Relaxed structures: Hf3ZrN4

Biaxial strain was applied to Hf3ZrN4 in the (001) plane. Positive strain is tensile. Indices refer to the conventional cell of the ordered crystal (Cmmm). On the cubic axes of the simpler crystal in which Zr and Hf aren't told apart, (001) is of the type {110}. The atoms and the rest of the lattice relaxed, so that the only stress is the imposed one.

Hf3ZrN4 (Cmmm), -1.5% biaxial strain in the (001) plane, relaxed in PBEsol (VASP):
{"group": "Cmmm", "cell": {"a": 6.279, "b": 8.88, "c": 3.221}, "sites": [["Hf", "2c", 0, 0.5, 0.5], ["Hf", "4e", 0.25, 0.25, 0], ["N", "4g", 0.2437, 0.5, 0], ["N", "4j", 0, 0.2531, 0.5], ["Zr", "2d", 0, 0, 0.5]]}

Hf3ZrN4 (Cmmm), -0.75% biaxial strain in the (001) plane, relaxed in PBEsol (VASP):
{"group": "Cmmm", "cell": {"a": 6.326, "b": 8.948, "c": 3.204}, "sites": [["Hf", "2c", 0, 0.5, 0.5], ["Hf", "4e", 0.25, 0.25, 0], ["N", "4g", 0.2435, 0.5, 0], ["N", "4j", 0, 0.2532, 0.5], ["Zr", "2d", 0, 0, 0.5]]}

Hf3ZrN4 (Cmmm), +0.75% biaxial strain in the (001) plane, relaxed in PBEsol (VASP):
{"group": "Cmmm", "cell": {"a": 6.422, "b": 9.083, "c": 3.169}, "sites": [["Hf", "2c", 0, 0.5, 0.5], ["Hf", "4e", 0.25, 0.25, 0], ["N", "4g", 0.243, 0.5, 0], ["N", "4j", 0, 0.2535, 0.5], ["Zr", "2d", 0, 0, 0.5]]}

Hf3ZrN4 (Cmmm), +1.5% biaxial strain in the (001) plane, relaxed in PBEsol (VASP):
{"group": "Cmmm", "cell": {"a": 6.47, "b": 9.151, "c": 3.153}, "sites": [["Hf", "2c", 0, 0.5, 0.5], ["Hf", "4e", 0.25, 0.25, 0], ["N", "4g", 0.2428, 0.5, 0], ["N", "4j", 0, 0.2536, 0.5], ["Zr", "2d", 0, 0, 0.5]]}

Hf3ZrN4 (Cmmm), +1.5% biaxial strain in the (001) plane, other dimensions held, relaxed in PBEsol (VASP):
{"group": "Cmmm", "cell": {"a": 6.47, "b": 9.151, "c": 3.186}, "sites": [["Hf", "2c", 0, 0.5, 0.5], ["Hf", "4e", 0.25, 0.25, 0], ["N", "4g", 0.2427, 0.5, 0], ["N", "4j", 0, 0.2537, 0.5], ["Zr", "2d", 0, 0, 0.5]]}
